Trigonal In3GaAl3Sb7 from first principles

In3GaAl3Sb7 was built from In3GaAl3As7 (R3m; itself made from AlAs by substitution) by replacing As by Sb.

PBEsol: plane-wave DFT (VASP), gave the structure
MACE-MPA-0: machine-learned potential, relaxed for itself

Computing times, on virtual CPUs of a shared server
Method | k-points | One run
PBEsol (VASP) | 6×6×1 | 5.3 min on 1 CPU
SCAN (VASP) | 6×6×1 | 41 min on 2 CPUs
MACE-MPA-0 | n/a | under 1 s on 1 CPU
One run is the wall time to compute the 14-atom cell from scratch, at fixed geometry with those k-points, plus any analysis of its bands, orbitals and charges, which differs between methods.

Property | Method and value
Formation energy (eV/atom) | PBEsol gives −0.076, MACE-MPA-0 gives −0.129
Volume per atom (Å³) | PBEsol gives 31.47, MACE-MPA-0 gives 32.45
Bulk modulus (GPa) | MACE-MPA-0 gives 45

It has no band gap in PBEsol.

At 0 K, MACE-MPA-0 finds no imaginary vibration in a supercell of 56 atoms.

The crystal is trigonal (R3m). Its primitive cell in POSCAR format:
In3GaAl3Sb7
1.0
-2.233 3.8676 0
-2.233 -3.8676 0
2.233 1.2892 25.5072
Al Ga Sb In
3 1 7 3
Direct
0.2825 0.565 0.8476
0.8583 0.7165 0.5748
0.1457 0.2914 0.4371
0.5703 0.1406 0.7108
0.3174 0.6348 0.9522
0.6051 0.2102 0.8153
0.8932 0.7863 0.6795
0.1806 0.3613 0.5419
0.4682 0.9364 0.4045
0.7511 0.5022 0.2534
0.0342 0.0685 0.1027
0.9976 0.9951 0.9927
0.4314 0.8627 0.2941
0.7145 0.4289 0.1434

Al has 4 Sb at 2.67 to 2.71 Å; In has 4 Sb at 2.78 to 2.82 Å; Ga has 4 Sb at 2.66 to 2.70 Å.